Tetragonal MnAuIn from first principles

This crystal was modelled from MnAuAg (I4mm) by replacing Ag by In.

Method
Structure relaxed by PBEsol in the program VASP. Relaxed separately: the machine-learned potential PET-OMat-S.

Computing times, on virtual CPUs of a shared Intel Xeon server
Method | k-points | One run
PBEsol (VASP) | 11×11×11 | not given
rMS-RPBEl (VASP) | 11×11×11 | not given
rSCAN (GPAW) | 11×11×11 | 3.5 min on 8 CPUs
PET-OMat-S | n/a | under 1 s on 1 CPU
PBEsol+DMFT (w2dynamics) | 18×18×18 | not given
One run is the wall time to compute the 3-atom cell from scratch, at fixed geometry with those k-points, plus any analysis of its bands, orbitals and charges, which differs between methods. DMFT's k-points and times are for primitive cells, which can have fewer atoms, and one run covers its bands and all the iterations of its loop.

The cell's proportions changed by 36% as it relaxed. The formation energy's elemental references include antiferromagnetic fcc Mn. The anisotropy is the energy with the spins across an axis, as a mean over such directions, less that with them along it. Here that axis is the crystal's main axis of symmetry. It is the spin-orbit part alone, with no dipolar or shape energy, for a perfectly ordered crystal at 0 K, from the magnetic force theorem on a finer k-mesh than the one listed (in the first method, 21×21×21). In tests on 17 metals, PBEsol gave the measured sign for 16, but came within a factor of two for only 10. Bulk MnAuIn was computed with parallel spins. At its relaxed geometry under PBEsol, the lower of two antiparallel starts ends within 15 meV per magnetic atom, so the true order is left open.

Structure
{"space_group": "I4mm (No. 107)", "abc_angstrom": [3.084, 3.084, 10.902], "angles": [90, 90, 90], "sites": [["Mn", "2a", 0, 0, 0.9978], ["In", "2a", 0, 0, 0.6655], ["Au", "2a", 0, 0, 0.3489]]}

Stability
At 0 K, PBEsol finds no imaginary vibration at the zone centre. In PBEsol it is unstable against its elements.

Properties
Property | PBEsol | PET-OMat-S
Formation energy (eV/atom) | 0.060 | −0.001
Spin moment per atom (μB) | 1.20 | n/a
Volume per atom (Å³) | 17.28 | 18.45
Magnetocrystalline anisotropy (positive for an easy axis), in meV/atom | −0.309 | n/a

It has no band gap in PBEsol, and the states at the Fermi level are mainly Mn d. In GPAW, PBEsol gives a magnetocrystalline anisotropy (positive for an easy axis) of −0.227 meV/atom. Dynamical mean-field theory (PBEsol+DMFT in w2dynamics; U = 6 eV and J = 0.76 eV on Mn d) describes the paramagnet at 600 K. Such results depend on U and J. The paramagnet is a bad metal, in which d electrons of Mn scatter too strongly to form quasiparticles, so it has no mass enhancement. It has unscreened d moments of up to 3.6 μB.